Trigonal Sc4RhNi2 from first principles

The starting structure is a calculated one from the Alexandria database (agm005981749).

Structure relaxed by r2SCAN in our DFT code. Also run on that structure: the hybrid HSE06 (our DFT code). Relaxed separately: PBEsol (our DFT code) and the machine-learned potential SevenNet-l3i5.

Computing times, on virtual CPUs of a shared AMD EPYC server
Method | k-points | One run
r2SCAN (our DFT code) | 10×10×10 | 71 s on 1 CPU
r2SCAN (VASP) | 10×10×10 | not given
PBEsol (our DFT code) | 10×10×10 | 49 s on 1 CPU
TASK (VASP) | 10×10×10 | not given
r2SCAN (our DFT code, second run) | 10×10×10 | 90 s on 2 CPUs
HSE06 (our DFT code) | 10×10×10 | 76 s on 16 CPUs
SevenNet-l3i5 | n/a | under 1 s on 1 CPU
One run is the wall time to compute the 7-atom cell from scratch, at fixed geometry with those k-points, plus any analysis of its bands, orbitals and charges, which differs between methods.

The properties listed below are for a state with no moment on Ni. HSE06 tends to make a metal's bands too wide and its moments too large, so a GGA is often nearer to measurement. The density of states is a broadened average over interpolated bands, and can be 20% or more from the value at the Fermi level itself.

Trigonal, R-3m (No. 166, hexagonal axes), with a = 4.450 Å, c = 21.786 Å
Sc 6c (0, 0, 0.1267), 6c (0, 0, 0.3783)
Ni 6c (0, 0, 0.2534)
Rh 3a (0, 0, 0)

Property | r2SCAN | HSE06 | PBEsol | SevenNet-l3i5
Formation energy (eV/atom) | −0.570 | n/a | −0.541 | −0.574
Volume per atom (Å³) | 17.79 | n/a | 17.36 | 18.44
Bulk modulus (GPa) | n/a | n/a | 100 | 91
Density of states at E_F (states/eV per atom) | 0.51 | 0.38 | 0.61 | n/a
Shear modulus (GPa) | n/a | n/a | 44 | 21
Debye temperature from elasticity (K) | n/a | n/a | 366 | 256
Highest phonon at Γ (cm⁻¹) | n/a | n/a | 265 | 236

It has no band gap in r2SCAN. It has none in HSE06 either.

At 0 K, PBEsol finds no imaginary vibration at the zone centre.